Relaxed structures: GaAl6BN8

Biaxial strain was applied to GaAl6BN8 in the (001) plane. Positive strain is tensile. The atoms and the rest of the lattice relaxed, so that the only stress is the imposed one.

GaAl6BN8 (P-4m2), relaxed in PBEsol (VASP):
{"group": "P-4m2", "cell": {"a": 6.095, "c": 4.282}, "sites": [["Al", "2g", 0, 0.5, 0.0027], ["Al", "4i", 0.2404, 0.2404, 0.5], ["B", "1a", 0, 0, 0], ["Ga", "1b", 0.5, 0.5, 0], ["N", "4j", 0, 0.2237, 0.7807], ["N", "4k", 0.2415, 0.5, 0.2662]]}

GaAl6BN8 (P-4m2), relaxed in TM (VASP):
{"group": "P-4m2", "cell": {"a": 6.086, "c": 4.278}, "sites": [["Al", "2g", 0, 0.5, 0.0025], ["Al", "4i", 0.2403, 0.2403, 0.5], ["B", "1a", 0, 0, 0], ["Ga", "1b", 0.5, 0.5, 0], ["N", "4j", 0, 0.2242, 0.7803], ["N", "4k", 0.2403, 0.5, 0.2676]]}

GaAl6BN8 (P-4m2), -1% biaxial strain in the (001) plane, relaxed in r2SCAN (VASP):
{"group": "P-4m2", "cell": {"a": 6.026, "c": 4.321}, "sites": [["Al", "2g", 0, 0.5, 0.004], ["Al", "4i", 0.2409, 0.2409, 0.5], ["B", "1a", 0, 0, 0], ["Ga", "1b", 0.5, 0.5, 0], ["N", "4j", 0, 0.2255, 0.779], ["N", "4k", 0.241, 0.5, 0.2664]]}

GaAl6BN8 (P-4m2), -1% biaxial strain in the (001) plane, relaxed in PBEsol (VASP):
{"group": "P-4m2", "cell": {"a": 6.034, "c": 4.327}, "sites": [["Al", "2g", 0, 0.5, 0.0029], ["Al", "4i", 0.2406, 0.2406, 0.5], ["B", "1a", 0, 0, 0], ["Ga", "1b", 0.5, 0.5, 0], ["N", "4j", 0, 0.2238, 0.7806], ["N", "4k", 0.2416, 0.5, 0.2659]]}

GaAl6BN8 (P-4m2), +1% biaxial strain in the (001) plane, relaxed in r2SCAN (VASP):
{"group": "P-4m2", "cell": {"a": 6.148, "c": 4.234}, "sites": [["Al", "2g", 0, 0.5, 0.0038], ["Al", "4i", 0.2407, 0.2407, 0.5], ["B", "1a", 0, 0, 0], ["Ga", "1b", 0.5, 0.5, 0], ["N", "4j", 0, 0.2253, 0.779], ["N", "4k", 0.2408, 0.5, 0.2671]]}

GaAl6BN8 (P-4m2), +1% biaxial strain in the (001) plane, relaxed in PBEsol (VASP):
{"group": "P-4m2", "cell": {"a": 6.156, "c": 4.235}, "sites": [["Al", "2g", 0, 0.5, 0.0026], ["Al", "4i", 0.2403, 0.2403, 0.5], ["B", "1a", 0, 0, 0], ["Ga", "1b", 0.5, 0.5, 0], ["N", "4j", 0, 0.2236, 0.7808], ["N", "4k", 0.2413, 0.5, 0.2666]]}

GaAl6BN8 (P-4m2), +2% biaxial strain in the (001) plane, relaxed in r2SCAN (VASP):
{"group": "P-4m2", "cell": {"a": 6.209, "c": 4.188}, "sites": [["Al", "2g", 0, 0.5, 0.0037], ["Al", "4i", 0.2406, 0.2406, 0.5], ["B", "1a", 0, 0, 0], ["Ga", "1b", 0.5, 0.5, 0], ["N", "4j", 0, 0.2252, 0.7791], ["N", "4k", 0.2407, 0.5, 0.2675]]}

GaAl6BN8 (P-4m2), +2% biaxial strain in the (001) plane, relaxed in PBEsol (VASP):
{"group": "P-4m2", "cell": {"a": 6.217, "c": 4.186}, "sites": [["Al", "2g", 0, 0.5, 0.0025], ["Al", "4i", 0.2402, 0.2402, 0.5], ["B", "1a", 0, 0, 0], ["Ga", "1b", 0.5, 0.5, 0], ["N", "4j", 0, 0.2235, 0.781], ["N", "4k", 0.2412, 0.5, 0.267]]}

GaAl6BN8 (P-4m2), +2% biaxial strain in the (001) plane, relaxed in TM (VASP):
{"group": "P-4m2", "cell": {"a": 6.208, "c": 4.183}, "sites": [["Al", "2g", 0, 0.5, 0.0021], ["Al", "4i", 0.2401, 0.2401, 0.5], ["B", "1a", 0, 0, 0], ["Ga", "1b", 0.5, 0.5, 0], ["N", "4j", 0, 0.224, 0.7805], ["N", "4k", 0.2401, 0.5, 0.2685]]}

GaAl6BN8 (P-4m2), +2% biaxial strain in the (001) plane, other dimensions held, relaxed in r2SCAN (VASP):
{"group": "P-4m2", "cell": {"a": 6.209, "c": 4.279}, "sites": [["Al", "2g", 0, 0.5, 0.0052], ["Al", "4i", 0.2408, 0.2408, 0.5], ["B", "1a", 0, 0, 0], ["Ga", "1b", 0.5, 0.5, 0], ["N", "4j", 0, 0.2255, 0.7786], ["N", "4k", 0.2408, 0.5, 0.267]]}

GaAl6BN8 (P-4m2), +2% biaxial strain in the (001) plane, other dimensions held, relaxed in PBEsol (VASP):
{"group": "P-4m2", "cell": {"a": 6.217, "c": 4.282}, "sites": [["Al", "2g", 0, 0.5, 0.0041], ["Al", "4i", 0.2404, 0.2404, 0.5], ["B", "1a", 0, 0, 0], ["Ga", "1b", 0.5, 0.5, 0], ["N", "4j", 0, 0.2236, 0.7805], ["N", "4k", 0.2414, 0.5, 0.2665]]}
